Trigonal AgTaS3 from first principles

AgTaS3 was derived from LiNbS3 (R3c; itself made from NaNbO3 by substitution) by replacing Li by Ag, then replacing Nb by Ta.

Our DFT code relaxed the cell in PBEsol, with our DFT code's soft PAW datasets, plane waves to 420 eV, Gaussian smearing of 0.02 eV. That geometry also served for the hybrid HSE06@PBE (GPAW). A copy was also relaxed with the machine-learned potential MACE-MPA-0.

Computing times, on virtual CPUs of a shared Intel Xeon (Granite Rapids) server
Method | k-points | One run
PBEsol (our DFT code) | 5×5×5 | 49 s on 1 CPU
r2SCAN (our DFT code) | 5×5×5 | 37 s on 1 CPU
HSE06@PBE (GPAW) | 3×3×3 | not given
MACE-MPA-0 | n/a | under 1 s on 1 CPU
One run is the wall time to compute the 10-atom cell from scratch, at fixed geometry with those k-points, plus any analysis of its bands, orbitals and charges, which differs between methods.

An atom moved by 1.4 Å as the cell relaxed, so its bonds may not be those that it was built with. The HSE06@PBE k-mesh misses a band edge, which was reached by a step of 0.14 eV along the PBEsol bands. The formation energy's elemental references include the S8 molecule.

The crystal is trigonal (R3c). Its primitive cell in fractional coordinates:
a, b, c = 6.708, 6.708, 6.708 Å; α, β, γ = 56.43°, 56.43°, 56.43°
Ag 0.7816 0.7816 0.7816
Ag 0.2816 0.2816 0.2816
S 0.3583 0.1114 0.7488
S 0.7488 0.3583 0.1114
S 0.1114 0.7488 0.3583
S 0.2488 0.6114 0.8583
S 0.6114 0.8583 0.2488
S 0.8583 0.2488 0.6114
Ta 0.9715 0.9715 0.9715
Ta 0.4715 0.4715 0.4715

At 0 K, PBEsol finds no imaginary vibration at the zone centre, though MACE-MPA-0 finds it unstable against strain.

Property | Method and value
Band gap (eV) | PBEsol gives 0.53, HSE06@PBE gives 1.53
Formation energy (eV/atom) | PBEsol gives −0.587, MACE-MPA-0 gives −0.520
Volume per atom (Å³) | PBEsol gives 19.58, MACE-MPA-0 gives 20.31
Bulk modulus (GPa) | PBEsol gives 87

In PBEsol the gap is indirect; the valence edge is mainly S p and Ag d; the conduction edge is mainly Ta d.